Relaxed structures: MgV2O6

A uniaxial stress strained MgV2O6 along [100]. Positive strain is tensile. The atoms and the rest of the lattice relaxed, so that the only stress is the imposed one.

MgV2O6 (C2/m), -1.6% uniaxial strain along [100], relaxed in PBEsol (Quantum ESPRESSO):
{"group": "C2/m", "cell": {"a": 9.721, "b": 3.484, "c": 6.984, "beta": 99.39}, "sites": [["Mg", "2c", 0, 0, 0.5], ["O", "4i", 0.1012, 0, 0.269], ["O", "4i", 0.1208, 0.5, 0.6203], ["O", "4i", 0.2283, 0, 0.8927], ["V", "4i", 0.2496, 0, 0.1883]]}

MgV2O6 (C2/m), -0.8% uniaxial strain along [100], relaxed in PBEsol (Quantum ESPRESSO):
{"group": "C2/m", "cell": {"a": 9.799, "b": 3.472, "c": 6.994, "beta": 98.71}, "sites": [["Mg", "2c", 0, 0, 0.5], ["O", "4i", 0.1067, 0, 0.2739], ["O", "4i", 0.1178, 0.5, 0.6227], ["O", "4i", 0.224, 0, 0.8931], ["V", "4i", 0.247, 0.5, 0.8108]]}

MgV2O6 (C2/m), +0.8% uniaxial strain along [100], relaxed in PBEsol (Quantum ESPRESSO):
{"group": "C2/m", "cell": {"a": 9.957, "b": 3.46, "c": 6.991, "beta": 97.74}, "sites": [["Mg", "2c", 0, 0, 0.5], ["O", "4i", 0.112, 0.5, 0.6282], ["O", "4i", 0.1167, 0, 0.2837], ["O", "4i", 0.2192, 0, 0.8944], ["V", "4i", 0.2417, 0.5, 0.8094]]}

MgV2O6 (C2/m), +1.6% uniaxial strain along [100], relaxed in PBEsol (Quantum ESPRESSO):
{"group": "C2/m", "cell": {"a": 10.036, "b": 3.462, "c": 6.973, "beta": 97.56}, "sites": [["Mg", "2c", 0, 0, 0.5], ["O", "4i", 0.1097, 0.5, 0.6307], ["O", "4i", 0.1204, 0, 0.2881], ["O", "4i", 0.2193, 0, 0.8947], ["V", "4i", 0.2403, 0.5, 0.809]]}

MgV2O6 (C2/m), +1.6% uniaxial strain along [100], other dimensions held, relaxed in PBEsol (Quantum ESPRESSO):
{"group": "C2/m", "cell": {"a": 10.036, "b": 3.463, "c": 7.001, "beta": 98.26}, "sites": [["Mg", "2c", 0, 0, 0.5], ["O", "4i", 0.1108, 0.5, 0.6302], ["O", "4i", 0.1188, 0, 0.2866], ["O", "4i", 0.222, 0, 0.8944], ["V", "4i", 0.2422, 0.5, 0.8092]]}
